Relaxed structures: CaLa3Se4

In CaLa3Se4, one Se atom in 16 (next to 2 Ca and 4 La) was replaced by P, S or I. All runs used one cell of 32 atoms, in which the atoms and the lattice relaxed.

P substituting for Se (next to 2 Ca and 4 La) in CaLa3Se4 (Cmmm), 1 in 16, relaxed in r2SCAN:
{"group": "Imm2", "cell": {"a": 12.124, "b": 17.108, "c": 8.61}, "sites": [["Ca", "4d", 0, 0.1207, 0.0092], ["Ca", "4d", 0, 0.3752, 0.9982], ["La", "4c", 0.2421, 0, 0.2497], ["La", "4c", 0.2497, 0.5, 0.2503], ["La", "4d", 0, 0.1219, 0.4922], ["La", "4d", 0, 0.3751, 0.5009], ["La", "8e", 0.2497, 0.2505, 0.7497], ["P", "2a", 0, 0, 0.2487], ["Se", "2a", 0, 0, 0.7573], ["Se", "2b", 0, 0.5, 0.241], ["Se", "2b", 0, 0.5, 0.7573], ["Se", "4d", 0, 0.2484, 0.7586], ["Se", "4d", 0, 0.2513, 0.2411], ["Se", "8e", 0.2447, 0.3749, 0.0001], ["Se", "8e", 0.2456, 0.1253, 0.999]]}

P substituting for Se (next to 2 Ca and 4 La) in CaLa3Se4 (Cmmm), 1 in 16, relaxed in PBEsol:
{"group": "Imm2", "cell": {"a": 11.956, "b": 16.874, "c": 8.488}, "sites": [["Ca", "4d", 0, 0.1209, 0.0086], ["Ca", "4d", 0, 0.3752, 0.9984], ["La", "4c", 0.2432, 0, 0.2494], ["La", "4c", 0.2498, 0.5, 0.2502], ["La", "4d", 0, 0.1224, 0.4929], ["La", "4d", 0, 0.375, 0.501], ["La", "8e", 0.2498, 0.2504, 0.7497], ["P", "2a", 0, 0, 0.2493], ["Se", "2a", 0, 0, 0.7567], ["Se", "2b", 0, 0.5, 0.2417], ["Se", "2b", 0, 0.5, 0.7571], ["Se", "4d", 0, 0.2482, 0.7583], ["Se", "4d", 0, 0.2512, 0.2414], ["Se", "8e", 0.2452, 0.375, 0.9999], ["Se", "8e", 0.2458, 0.1253, 0.9991]]}

S substituting for Se (next to 2 Ca and 4 La) in CaLa3Se4 (Cmmm), 1 in 16, relaxed in r2SCAN:
{"group": "Imm2", "cell": {"a": 12.099, "b": 17.058, "c": 8.604}, "sites": [["Ca", "4d", 0, 0.1222, 0.0063], ["Ca", "4d", 0, 0.3748, 0.9987], ["La", "4c", 0.243, 0, 0.2528], ["La", "4c", 0.2489, 0, 0.7476], ["La", "4d", 0, 0.1203, 0.4948], ["La", "4d", 0, 0.3735, 0.5005], ["La", "8e", 0.2498, 0.2501, 0.7499], ["S", "2a", 0, 0, 0.2399], ["Se", "2a", 0, 0, 0.7618], ["Se", "2b", 0, 0.5, 0.2421], ["Se", "2b", 0, 0.5, 0.7568], ["Se", "4d", 0, 0.2477, 0.7582], ["Se", "4d", 0, 0.2496, 0.2411], ["Se", "8e", 0.2445, 0.3744, 0.9998], ["Se", "8e", 0.245, 0.1244, 0.0001]]}

S substituting for Se (next to 2 Ca and 4 La) in CaLa3Se4 (Cmmm), 1 in 16, relaxed in PBEsol:
{"group": "Imm2", "cell": {"a": 11.931, "b": 16.826, "c": 8.483}, "sites": [["Ca", "4d", 0, 0.122, 0.0065], ["Ca", "4d", 0, 0.3748, 0.9987], ["La", "4c", 0.2439, 0, 0.2515], ["La", "4c", 0.2495, 0, 0.7488], ["La", "4d", 0, 0.1214, 0.4948], ["La", "4d", 0, 0.374, 0.5006], ["La", "8e", 0.2498, 0.25, 0.7499], ["S", "2a", 0, 0, 0.2422], ["Se", "2a", 0, 0, 0.7599], ["Se", "2b", 0, 0.5, 0.2423], ["Se", "2b", 0, 0.5, 0.7568], ["Se", "4d", 0, 0.2476, 0.7578], ["Se", "4d", 0, 0.2498, 0.2413], ["Se", "8e", 0.245, 0.3747, 0.9998], ["Se", "8e", 0.2452, 0.1247, 0.0001]]}

I substituting for Se (next to 2 Ca and 4 La) in CaLa3Se4 (Cmmm), 1 in 16, relaxed in r2SCAN:
{"group": "Imm2", "cell": {"a": 12.194, "b": 17.116, "c": 8.659}, "sites": [["Ca", "4d", 0, 0.1333, 0.9831], ["Ca", "4d", 0, 0.3754, 0.0036], ["I", "2a", 0, 0, 0.2348], ["La", "4c", 0.2381, 0.5, 0.7494], ["La", "4c", 0.2491, 0, 0.7509], ["La", "4d", 0, 0.1308, 0.5128], ["La", "4d", 0, 0.3764, 0.4986], ["La", "8e", 0.2498, 0.2502, 0.2501], ["Se", "2a", 0, 0, 0.7614], ["Se", "2b", 0, 0.5, 0.24], ["Se", "2b", 0, 0.5, 0.762], ["Se", "4d", 0, 0.2491, 0.2416], ["Se", "4d", 0, 0.2558, 0.759], ["Se", "8e", 0.2443, 0.1251, 0.0004], ["Se", "8e", 0.245, 0.3752, 0.0005]]}

I substituting for Se (next to 2 Ca and 4 La) in CaLa3Se4 (Cmmm), 1 in 16, relaxed in PBEsol:
{"group": "Imm2", "cell": {"a": 12.019, "b": 16.877, "c": 8.536}, "sites": [["Ca", "4d", 0, 0.1332, 0.984], ["Ca", "4d", 0, 0.3754, 0.0034], ["I", "2a", 0, 0, 0.2342], ["La", "4c", 0.2392, 0.5, 0.7505], ["La", "4c", 0.2492, 0, 0.7505], ["La", "4d", 0, 0.1298, 0.5118], ["La", "4d", 0, 0.3761, 0.498], ["La", "8e", 0.2497, 0.2501, 0.2503], ["Se", "2a", 0, 0, 0.7615], ["Se", "2b", 0, 0.5, 0.2407], ["Se", "2b", 0, 0.5, 0.7607], ["Se", "4d", 0, 0.2491, 0.2424], ["Se", "4d", 0, 0.2556, 0.7578], ["Se", "8e", 0.2449, 0.1249, 0.0006], ["Se", "8e", 0.2453, 0.375, 0.0007]]}
